Monoclinic CuV2As2O10 from first principles

The starting structure is that of CoV2P2O10 (P21/c), with P replaced by As, and Co replaced by Cu.

VASP relaxed the atoms and the lattice in PBE+U, with PBE PAW potentials (O, V_pv, Cu, As), a 520 eV cutoff, Gaussian smearing of 0.05 eV, U = 3.25 eV on V d and 4×3×3 k-points along the computed cell's own vectors. r2SCAN was run once at that geometry, with no U, from the same starting spins. The spins are collinear and spin–orbit coupling is left out, so no moment has an orbital part. An atom's moment is the part within a sphere round it, so the atoms' moments needn't add up to the cell's. In a test, such moments on V to Ni lay typically 0.2 to 0.4 μB from measured ordered moments. In a test, a search of spin orders like the one below ended with antiparallel spins for three in four known antiferromagnets, and with parallel ones for seven in eight ferromagnets.

Computing times, on virtual CPUs of a shared server
Method | k-points | Work | Runs | Total CPU time
PBE+U (VASP) | 4×3×3 | 1 cell of 30 atoms, relaxed | 9 | 6.3 h
r2SCAN (VASP) | 4×3×3 | 1 cell of 30 atoms, fixed geometry | 1 | 1.8 h
A total includes any relaxation, mostly from another method's geometry, and further runs for band edges, spin states, other properties or references, whose cells and meshes can differ.

The PBE+U formation energy is against the pure elements, each relaxed by the same method but with no U on V. It includes the fitted corrections of Wang et al. (2021) that the Materials Project uses: −0.687 eV for each O and −1.700 eV for each V. In a test on known compounds, such values lay typically 0.05 eV per atom from measured enthalpies, and over 0.18 in one case of ten. It doesn't show whether the crystal is stable against other compounds.

The crystal is monoclinic, P21/c (No. 14), with a = 6.706 Å, b = 7.691 Å, c = 7.388 Å, β = 90.8°. These and the sites are of the conventional cell, and the computed one has 30 atoms.

Element | Site | Position | Spin moment in PBE+U (μB) | Spin moment in r2SCAN (μB)
O | 4e | 0.0464, 0.2662, 0.3831 | −0.07 | −0.05
O | 4e | 0.4521, 0.2634, 0.3598 | −0.02 | −0.02
O | 4e | 0.2615, 0.4924, 0.0673 | 0.00 | 0.01
O | 4e | 0.2238, 0.0011, 0.1802 | −0.07 | −0.06
O | 4e | 0.7581, 0.1907, 0.1178 | −0.11 | −0.13
V | 4e | 0.2617, 0.7308, 0.1557 | 1.06 | 1.02
Cu | 2a | 0, 0, 0 | −0.62 | −0.65
As | 4e | 0.2513, 0.1291, 0.3749 | 0.01 | 0.01

Net spin moment of the 30-atom cell: PBE+U gives 2.00 μB, r2SCAN gives 2.00 μB
Formation energy: PBE+U gives −1.872 eV/atom
Volume: PBE+U gives 12.70 Å³ per atom

In PBE+U the state given has antiparallel spins that don't cancel, and a gap at the computed k-points. Its spins started with sizes of 3 μB on V and 1 μB on Cu. The crystal was first relaxed from a start with parallel spins, and two other patterns of signs were then tried at that geometry. The lower lay 8 meV per atom of Cu or V below the first state, so it was relaxed in its turn and is the one given. The first had parallel spins, with a net moment of 6.00 μB for this cell. So small a difference leaves the true order open. The relaxation kept the symmetry of the atoms and their starting spins. Any distortions of under 0.02 Å were then averaged out.